Crystal record: V4ZnC2P (P-6m2)

V4ZnC2P was built from V4AlC2P (P-6m2) by replacing Al by Zn.

The geometry is from r2SCAN (500 eV cutoff) under symmetry constraints. Values from the hybrid HSE06 and PBEsol follow a separate relaxation.

Computing times, on virtual CPUs of a shared AMD EPYC server
Method | k-points | One run
r2SCAN | 15×15×3 | 47 s on 1 CPU
PBEsol | 15×15×3 | 32 s on 1 CPU
r2SCAN+D3(BJ)-ATM | 15×15×3 | 30 s on 1 CPU
HSE06 | 12×12×3 | 47 s on 4 CPUs
PBEsol+DMFT (w2dynamics) | 20×20×4 | not given
One run is the wall time to compute the 8-atom cell from scratch, at fixed geometry with those k-points, plus any analysis of its bands, orbitals and charges, which differs between methods. DMFT's k-points and times are for primitive cells, which can have fewer atoms, and one run covers its bands and all the iterations of its loop.

The formation energy's elemental references include diamond-cubic C and orthorhombic P. The resistivity is only the part that phonons cause in a perfect, ordered crystal, by the Boltzmann equation with harmonic phonons and no thermal expansion. In tests, half of 74 compounds measured 1.1 to 2 times r2SCAN's value, or 1.2 to 2.1 times PBEsol's, in part from their defects. A quarter measured more, carbides often several times as much, and a few about a third less than was computed. The mean over directions is the inverse of the mean conductivity, and is near a polycrystal's value. HSE06 tends to make a metal's bands too wide and its moments too large, so a GGA is often nearer to measurement. The density of states is a broadened average over interpolated bands, and can be 20% or more from the value at the Fermi level itself.

{"space_group": "P-6m2 (No. 187)", "abc_angstrom": [2.995, 2.995, 11.807], "angles": [90, 90, 120], "sites": [["C", "2h", 0.3333, 0.6667, 0.2638], ["Zn", "1e", 0.6667, 0.3333, 0], ["P", "1b", 0, 0, 0.5], ["V", "2i", 0.6667, 0.3333, 0.3612], ["V", "2g", 0, 0, 0.1794]]}

Property | r2SCAN | HSE06 | PBEsol
Formation energy (eV/atom) | −0.637 | −0.671 | −0.621
Volume per atom (Å³) | 11.47 | 11.28 | 11.23
Resistivity from phonons at 300 K (mean over directions), in μΩ cm | 32.6 | n/a | 32.1
Bulk modulus (GPa) | n/a | n/a | 195
Density of states at E_F (states/eV per atom) | 0.44 | 0.31 | 0.44

It has no band gap in r2SCAN, and the states at the Fermi level are mainly V d. It has none in HSE06 either. Dynamical mean-field theory (PBEsol+DMFT in w2dynamics; U = 4.9 eV and J = 0.64 eV on V d; a static U of 2 eV on P p) describes the paramagnet at 600 K. Such results depend on U and J, and some true Mott insulators stay metals. The paramagnet is a Fermi liquid. It has a mass enhancement of 1.2 and no large unscreened d moment.

At 0 K, r2SCAN finds no imaginary vibration in a supercell of 400 atoms.